Relaxed structures: Li2CdPbO4

In Li2CdPbO4, every Li atom was replaced by Na, K or Ag. Each began in the structure of Li2CdPbO4, and the atoms and the lattice relaxed within its symmetry.

Li2CdPbO4 (I-42m), relaxed in r2SCAN (doubtful):
{"group": "I-42m", "cell": {"a": 5.165, "c": 7.552}, "sites": [["Cd", "2b", 0, 0, 0.5], ["Li", "4d", 0, 0.5, 0.25], ["O", "8i", 0.2397, 0.2397, 0.8515], ["Pb", "2a", 0, 0, 0]]}

Na2CdPbO4 (I-42m), relaxed in PBEsol:
{"group": "I-42m", "cell": {"a": 4.962, "c": 10.73}, "sites": [["Cd", "2b", 0, 0, 0.5], ["Na", "4d", 0, 0.5, 0.25], ["O", "8i", 0.2405, 0.2405, 0.8861], ["Pb", "2a", 0, 0, 0]]}

K2CdPbO4 (I-42m), unstable to distortion according to a learned potential, relaxed in PBEsol:
{"group": "I-42m", "cell": {"a": 5.036, "c": 12.236}, "sites": [["Cd", "2b", 0, 0, 0.5], ["K", "4d", 0, 0.5, 0.25], ["O", "8i", 0.2399, 0.2399, 0.9017], ["Pb", "2a", 0, 0, 0]]}

Ag2CdPbO4 (I-42m), relaxed in PBEsol:
{"group": "I-42m", "cell": {"a": 4.969, "c": 10.804}, "sites": [["Ag", "4d", 0, 0.5, 0.25], ["Cd", "2b", 0, 0, 0.5], ["O", "8i", 0.2435, 0.2435, 0.8853], ["Pb", "2a", 0, 0, 0]]}
